Relaxed structures: InGeGaTe3

In InGeGaTe3, a fraction x of the Ga atoms was replaced by Sc. Every composition used one cell of 12 atoms with 2 of these sites, and the atoms and the lattice relaxed.

InGeGaTe3 (C2), relaxed in r2SCAN (our DFT code):
{"group": "C2", "cell": {"a": 7.392, "b": 12.728, "c": 4.284, "beta": 125.39}, "sites": [["Ga", "2a", 0, 0.331, 0], ["Ge", "2a", 0, 0.0027, 0], ["In", "2a", 0, 0.6669, 0], ["Te", "2b", 0, 0.1657, 0.5], ["Te", "2b", 0, 0.4958, 0.5], ["Te", "2b", 0, 0.8379, 0.5]]}

InGeGaTe3 (C2), relaxed in PBEsol (our DFT code):
{"group": "C2", "cell": {"a": 7.318, "b": 12.536, "c": 4.243, "beta": 125.43}, "sites": [["Ga", "2a", 0, 0.6696, 0], ["Ge", "2a", 0, 0.9978, 0], ["In", "2a", 0, 0.3335, 0], ["Te", "2b", 0, 0.1601, 0.5], ["Te", "2b", 0, 0.506, 0.5], ["Te", "2b", 0, 0.833, 0.5]]}

InGeGaTe3 (C2), relaxed in r2SCAN+rVV10 (our DFT code):
{"group": "C2", "cell": {"a": 7.35, "b": 12.637, "c": 4.258, "beta": 125.38}, "sites": [["Ga", "2a", 0, 0.3307, 0], ["Ge", "2a", 0, 0.0023, 0], ["In", "2a", 0, 0.6667, 0], ["Te", "2b", 0, 0.1668, 0.5], ["Te", "2b", 0, 0.4952, 0.5], ["Te", "2b", 0, 0.8383, 0.5]]}

InGeGaTe3 (C2), relaxed in LDA (CP2K):
{"group": "C2", "cell": {"a": 7.28, "b": 12.514, "c": 4.22, "beta": 125.38}, "sites": [["Ga", "2a", 0, 0.6692, 0], ["Ge", "2a", 0, 0.9978, 0], ["In", "2a", 0, 0.3338, 0], ["Te", "2b", 0, 0.1609, 0.5], ["Te", "2b", 0, 0.5056, 0.5], ["Te", "2b", 0, 0.8327, 0.5]]}

In2Ge2ScGaTe6 (C2), relaxed in PBEsol (our DFT code):
{"group": "C2", "cell": {"a": 7.363, "b": 12.885, "c": 7.329, "beta": 108.66}, "sites": [["Ga", "2a", 0, 0.3305, 0], ["Ge", "2a", 0, 0.9892, 0], ["Ge", "2b", 0, 0.5046, 0.5], ["In", "2a", 0, 0.6678, 0], ["In", "2b", 0, 0.1606, 0.5], ["Sc", "2b", 0, 0.8347, 0.5], ["Te", "4c", 0.2412, 0.6712, 0.741], ["Te", "4c", 0.2445, 0.844, 0.2545], ["Te", "4c", 0.2459, 0.9912, 0.7458]]}

In2Ge2ScGaTe6 (C2), relaxed in r2SCAN+rVV10 (our DFT code):
{"group": "C2", "cell": {"a": 7.411, "b": 13.025, "c": 7.375, "beta": 108.52}, "sites": [["Ga", "2a", 0, 0.3304, 0], ["Ge", "2a", 0, 0.9839, 0], ["Ge", "2b", 0, 0.5055, 0.5], ["In", "2a", 0, 0.6675, 0], ["In", "2b", 0, 0.1587, 0.5], ["Sc", "2b", 0, 0.836, 0.5], ["Te", "4c", 0.2397, 0.6726, 0.7398], ["Te", "4c", 0.244, 0.8436, 0.254], ["Te", "4c", 0.2456, 0.9928, 0.7459]]}

In2Ge2ScGaTe6 (C2), relaxed in LDA (CP2K):
{"group": "C2", "cell": {"a": 7.331, "b": 12.813, "c": 7.296, "beta": 108.79}, "sites": [["Ga", "2a", 0, 0.3307, 0], ["Ge", "2a", 0, 0.9892, 0], ["Ge", "2b", 0, 0.5048, 0.5], ["In", "2a", 0, 0.6671, 0], ["In", "2b", 0, 0.1601, 0.5], ["Sc", "2b", 0, 0.8348, 0.5], ["Te", "4c", 0.2411, 0.6721, 0.7409], ["Te", "4c", 0.2438, 0.8432, 0.2547], ["Te", "4c", 0.2457, 0.9914, 0.7455]]}

InGeScTe3 (C2), relaxed in r2SCAN (our DFT code):
{"group": "C2", "cell": {"a": 7.47, "b": 13.577, "c": 4.204, "beta": 124.2}, "sites": [["Ge", "2a", 0, 0.9911, 0], ["In", "2a", 0, 0.6632, 0], ["Sc", "2a", 0, 0.3321, 0], ["Te", "2b", 0, 0.1808, 0.5], ["Te", "2b", 0, 0.4832, 0.5], ["Te", "2b", 0, 0.8496, 0.5]]}

InGeScTe3 (C2), relaxed in PBEsol (our DFT code):
{"group": "C2", "cell": {"a": 7.343, "b": 13.263, "c": 4.141, "beta": 124.23}, "sites": [["Ge", "2a", 0, 0.9967, 0], ["In", "2a", 0, 0.6656, 0], ["Sc", "2a", 0, 0.3314, 0], ["Te", "2b", 0, 0.1738, 0.5], ["Te", "2b", 0, 0.484, 0.5], ["Te", "2b", 0, 0.8484, 0.5]]}

InGeScTe3 (C2), relaxed in r2SCAN+rVV10 (our DFT code):
{"group": "C2", "cell": {"a": 7.421, "b": 13.403, "c": 4.182, "beta": 124.23}, "sites": [["Ge", "2a", 0, 0.9934, 0], ["In", "2a", 0, 0.6644, 0], ["Sc", "2a", 0, 0.3318, 0], ["Te", "2b", 0, 0.1775, 0.5], ["Te", "2b", 0, 0.4843, 0.5], ["Te", "2b", 0, 0.8486, 0.5]]}

InGeScTe3 (C2), relaxed in LDA (CP2K):
{"group": "C2", "cell": {"a": 7.305, "b": 13.177, "c": 4.122, "beta": 124.26}, "sites": [["Ge", "2a", 0, 0.996, 0], ["In", "2a", 0, 0.665, 0], ["Sc", "2a", 0, 0.3318, 0], ["Te", "2b", 0, 0.1753, 0.5], ["Te", "2b", 0, 0.4843, 0.5], ["Te", "2b", 0, 0.8476, 0.5]]}
